Ag2CuSn (Pmmn)

The starting structure is that of Ag3Sn (Pmmn), with 1/3 of the Ag replaced by Cu in one ordered arrangement.

PBE: plane-wave DFT (VASP), gave the structure
PET-OMat-S: machine-learned potential, relaxed for itself

Computing times, on virtual CPUs of a shared server
Method | k-points | One run
PBE (VASP) | 8×6×7 | 5.3 min on 2 CPUs
PET-OMat-S | n/a | under 1 s on 1 CPU
One run is the wall time to compute the 8-atom cell from scratch, at fixed geometry with those k-points, plus any analysis of its bands, orbitals and charges, which differs between methods.

The density of states is a broadened average over interpolated bands, and can be 20% or more from the value at the Fermi level itself. PBE: This metal's shear constants change too much with the k-mesh or smearing to give.

The crystal is orthorhombic (Pmmn). Its primitive cell in extended XYZ format, in Å:
8
Lattice="4.7241 0 0 0 5.7881 0 0 0 5.2379" pbc="T T T"
Cu 2.362 0 3.553
Cu 0 2.894 1.685
Ag 0 1.451 4.409
Ag 2.362 1.443 0.828
Ag 0 4.338 4.409
Ag 2.362 4.345 0.828
Sn 0 0 1.86
Sn 2.362 2.894 3.378

At 0 K, PBE finds no imaginary vibration at the zone centre, though PET-OMat-S finds almost no stiffness against one strain. In PBE it is unstable against its elements.

Property | PBE | PET-OMat-S
Formation energy (eV/atom) | 0.038 | 0.036
Volume per atom (Å³) | 17.90 | 17.90
Bulk modulus (GPa) | 85 | n/a
Density of states at E_F (states/eV per atom) | 0.30 | n/a
Highest phonon at Γ (cm⁻¹) | 158 | 155

It has no band gap in PBE.